Relaxed structures: InGaNSb

In InGaNSb, every Sb atom was replaced by As or Bi. Each began in the structure of InGaNSb, and the atoms and the lattice relaxed within its symmetry.

InGaNSb (Pmn21), relaxed in optPBE-vdW (VASP):
{"group": "Pmn2_1", "cell": {"a": 3.913, "b": 6.986, "c": 6.516}, "sites": [["Ga", "2a", 0, 0.1545, 0.955], ["In", "2a", 0, 0.4552, 0.5461], ["N", "2a", 0, 0.4296, 0.8963], ["Sb", "2a", 0, 0.0834, 0.3526]]}

InGaNSb (Pmn21), relaxed in HSE06 (our DFT code):
{"group": "Pmn2_1", "cell": {"a": 3.875, "b": 6.821, "c": 6.384}, "sites": [["Ga", "2a", 0, 0.1516, 0.9543], ["In", "2a", 0, 0.4561, 0.5458], ["N", "2a", 0, 0.4301, 0.8958], ["Sb", "2a", 0, 0.0831, 0.3541]]}

InGaNSb (Pmn21), relaxed in HISS (our DFT code):
{"group": "Pmn2_1", "cell": {"a": 3.851, "b": 6.764, "c": 6.343}, "sites": [["Ga", "2a", 0, 0.1511, 0.9553], ["In", "2a", 0, 0.4549, 0.545], ["N", "2a", 0, 0.4298, 0.8954], ["Sb", "2a", 0, 0.0821, 0.3544]]}

InGaNAs (Pmn21), relaxed in r2SCAN (our DFT code):
{"group": "Pmn2_1", "cell": {"a": 3.759, "b": 6.447, "c": 6.181}, "sites": [["As", "2a", 0, 0.0804, 0.3528], ["Ga", "2a", 0, 0.1246, 0.9649], ["In", "2a", 0, 0.4476, 0.537], ["N", "2a", 0, 0.4183, 0.8953]]}

InGaNAs (Pmn21), relaxed in PBEsol (our DFT code):
{"group": "Pmn2_1", "cell": {"a": 3.744, "b": 6.451, "c": 6.157}, "sites": [["As", "2a", 0, 0.0809, 0.3533], ["Ga", "2a", 0, 0.1263, 0.964], ["In", "2a", 0, 0.4474, 0.5373], ["N", "2a", 0, 0.4199, 0.8954]]}

InGaNAs (Pmn21), relaxed in optPBE-vdW (VASP):
{"group": "Pmn2_1", "cell": {"a": 3.814, "b": 6.565, "c": 6.282}, "sites": [["As", "2a", 0, 0.08, 0.3525], ["Ga", "2a", 0, 0.1263, 0.9646], ["In", "2a", 0, 0.4462, 0.5372], ["N", "2a", 0, 0.419, 0.8957]]}

InGaNAs (Pmn21), relaxed in r2SCAN+SOC (our DFT code):
{"group": "Pmn2_1", "cell": {"a": 3.758, "b": 6.446, "c": 6.18}, "sites": [["As", "2a", 0, 0.0804, 0.3529], ["Ga", "2a", 0, 0.1246, 0.965], ["In", "2a", 0, 0.4475, 0.5369], ["N", "2a", 0, 0.4184, 0.8952]]}

InGaNAs (Pmn21), relaxed in HSE06 (our DFT code):
{"group": "Pmn2_1", "cell": {"a": 3.757, "b": 6.454, "c": 6.165}, "sites": [["As", "2a", 0, 0.0809, 0.3538], ["Ga", "2a", 0, 0.1257, 0.9642], ["In", "2a", 0, 0.4474, 0.5369], ["N", "2a", 0, 0.4193, 0.8951]]}

InGaNAs (Pmn21), relaxed in HISS (our DFT code):
{"group": "Pmn2_1", "cell": {"a": 3.728, "b": 6.41, "c": 6.12}, "sites": [["As", "2a", 0, 0.0802, 0.3541], ["Ga", "2a", 0, 0.1258, 0.9649], ["In", "2a", 0, 0.4466, 0.5362], ["N", "2a", 0, 0.4193, 0.8948]]}

InGaNBi (Pmn21), relaxed in PBEsol (our DFT code) (doubtful: it relaxed to a cell whose proportions differ from the given one's by over 8%):
{"group": "Pmn2_1", "cell": {"a": 3.661, "b": 7.376, "c": 6.47}, "sites": [["Bi", "2a", 0, 0.103, 0.359], ["Ga", "2a", 0, 0.1705, 0.9466], ["In", "2a", 0, 0.4684, 0.5523], ["N", "2a", 0, 0.4281, 0.8922]]}

InGaNBi (Pmn21), relaxed in optPBE-vdW (VASP):
{"group": "Pmn2_1", "cell": {"a": 3.883, "b": 7.306, "c": 6.595}, "sites": [["Bi", "2a", 0, 0.0902, 0.355], ["Ga", "2a", 0, 0.1689, 0.9494], ["In", "2a", 0, 0.462, 0.55], ["N", "2a", 0, 0.4321, 0.8956]]}

InGaNBi (Pmn21), relaxed in r2SCAN+SOC (our DFT code):
{"group": "Pmn2_1", "cell": {"a": 3.873, "b": 7.097, "c": 6.49}, "sites": [["Bi", "2a", 0, 0.0897, 0.355], ["Ga", "2a", 0, 0.1646, 0.9482], ["In", "2a", 0, 0.4645, 0.5505], ["N", "2a", 0, 0.432, 0.8962]]}

InGaNBi (Pmn21), relaxed in HSE06 (our DFT code):
{"group": "Pmn2_1", "cell": {"a": 3.851, "b": 7.107, "c": 6.459}, "sites": [["Bi", "2a", 0, 0.09, 0.3554], ["Ga", "2a", 0, 0.1652, 0.9484], ["In", "2a", 0, 0.4636, 0.5504], ["N", "2a", 0, 0.4324, 0.8958]]}

InGaNBi (Pmn21), relaxed in HISS (our DFT code):
{"group": "Pmn2_1", "cell": {"a": 3.852, "b": 6.993, "c": 6.419}, "sites": [["Bi", "2a", 0, 0.088, 0.355], ["Ga", "2a", 0, 0.1624, 0.9495], ["In", "2a", 0, 0.4616, 0.5497], ["N", "2a", 0, 0.4321, 0.8959]]}

InGaNBi (Pmn21), held on the lattice of InGaNSb, relaxed in r2SCAN (our DFT code):
{"group": "Pmn2_1", "cell": {"a": 3.877, "b": 6.823, "c": 6.415}, "sites": [["Bi", "2a", 0, 0.0903, 0.3525], ["Ga", "2a", 0, 0.1611, 0.9459], ["In", "2a", 0, 0.4672, 0.5539], ["N", "2a", 0, 0.4377, 0.8976]]}

InGaNBi (Pmn21), held on the lattice of InGaNSb, relaxed in PBEsol (our DFT code):
{"group": "Pmn2_1", "cell": {"a": 3.823, "b": 6.872, "c": 6.371}, "sites": [["Bi", "2a", 0, 0.097, 0.3541], ["Ga", "2a", 0, 0.1613, 0.9417], ["In", "2a", 0, 0.4734, 0.5563], ["N", "2a", 0, 0.437, 0.8979]]}

InGaNBi (Pmn21), held on the lattice of InGaNSb, relaxed in optPBE-vdW (VASP):
{"group": "Pmn2_1", "cell": {"a": 3.913, "b": 6.986, "c": 6.516}, "sites": [["Bi", "2a", 0, 0.0914, 0.3524], ["Ga", "2a", 0, 0.1635, 0.9452], ["In", "2a", 0, 0.4663, 0.5544], ["N", "2a", 0, 0.4378, 0.898]]}

InGaNBi (Pmn21), held on the lattice of InGaNSb, relaxed in r2SCAN+SOC (our DFT code):
{"group": "Pmn2_1", "cell": {"a": 3.877, "b": 6.822, "c": 6.412}, "sites": [["Bi", "2a", 0, 0.0912, 0.3531], ["Ga", "2a", 0, 0.1606, 0.9451], ["In", "2a", 0, 0.4685, 0.554], ["N", "2a", 0, 0.4373, 0.8978]]}

InGaNBi (Pmn21), held on the lattice of InGaNSb, relaxed in HSE06 (our DFT code):
{"group": "Pmn2_1", "cell": {"a": 3.874, "b": 6.821, "c": 6.384}, "sites": [["Bi", "2a", 0, 0.0914, 0.3535], ["Ga", "2a", 0, 0.1601, 0.9447], ["In", "2a", 0, 0.4678, 0.554], ["N", "2a", 0, 0.4373, 0.8978]]}

InGaNBi (Pmn21), held on the lattice of InGaNSb, relaxed in HISS (our DFT code):
{"group": "Pmn2_1", "cell": {"a": 3.852, "b": 6.763, "c": 6.343}, "sites": [["Bi", "2a", 0, 0.089, 0.3539], ["Ga", "2a", 0, 0.159, 0.9469], ["In", "2a", 0, 0.4648, 0.5522], ["N", "2a", 0, 0.4364, 0.897]]}
